Triclinic LiBaBiI5Cl from first principles

This crystal was built from LiBaBiCl6 (P312) by replacing 83.3% of the Cl by I in an ordered pattern.

Method
We optimised the atoms and lattice with plane-wave PBEsol in VASP. We then ran the hybrid HSE06 (VASP) on the result. For comparison we relaxed it with the machine-learned potential SevenNet-l3i5.

Computing times, on virtual CPUs of a shared AMD EPYC server
Method | k-points | One run
PBEsol (VASP) | 4×4×4 | 6.5 min on 1 CPU
HSE06 (VASP) | 3×3×2 | 2.7 min on 16 CPUs
DD-r2SCANH (VASP) | 3×3×2 | 3.4 min on 16 CPUs
SevenNet-l3i5 | n/a | under 1 s on 1 CPU
One run is the wall time to compute the 9-atom cell from scratch, at fixed geometry with those k-points, plus any analysis of its bands, orbitals and charges, which differs between methods. One run of DD-r2SCANH (VASP) leaves out the run for its permittivity.

Spin-orbit coupling is left out of the properties listed below, though the crystal holds Bi and I. The formation energy's elemental references include the I2 molecule.

Properties
Property | Method and value
Band gap (eV) | PBEsol gives 2.45, HSE06 gives 3.28
Formation energy (eV/atom) | PBEsol gives −1.321, SevenNet-l3i5 gives −1.274
Volume per atom (Å³) | PBEsol gives 38.71, SevenNet-l3i5 gives 42.84
Bulk modulus (GPa) | PBEsol gives 13, SevenNet-l3i5 gives 11
Harmonic-mean electron mass (m_e) | PBEsol gives 0.531

In PBEsol the gap is indirect; the valence edge is mainly I p; the conduction edge is mainly Bi p and I p.

Stability
At 0 K, PBEsol finds no imaginary vibration at the zone centre.

Structure
The crystal is triclinic (P1). Its primitive cell in JSON:
{"lattice_angstrom": [[7.4981, -0.1681, 0.0398], [-3.8945, 6.5732, -0.239], [0.0424, -0.2499, 7.1718]], "species": ["Li", "I", "I", "I", "I", "I", "Cl", "Ba", "Bi"], "fractional": [[0.0207, 0.0176, 0.0179], [0.3088, 0.9897, 0.7437], [0.0097, 0.3226, 0.7883], [0.6708, 0.6735, 0.7842], [0.9562, 0.6997, 0.2671], [0.7222, 0.0674, 0.2614], [0.3253, 0.2802, 0.2064], [0.3254, 0.6176, 0.4393], [0.6609, 0.3316, 0.9917]]}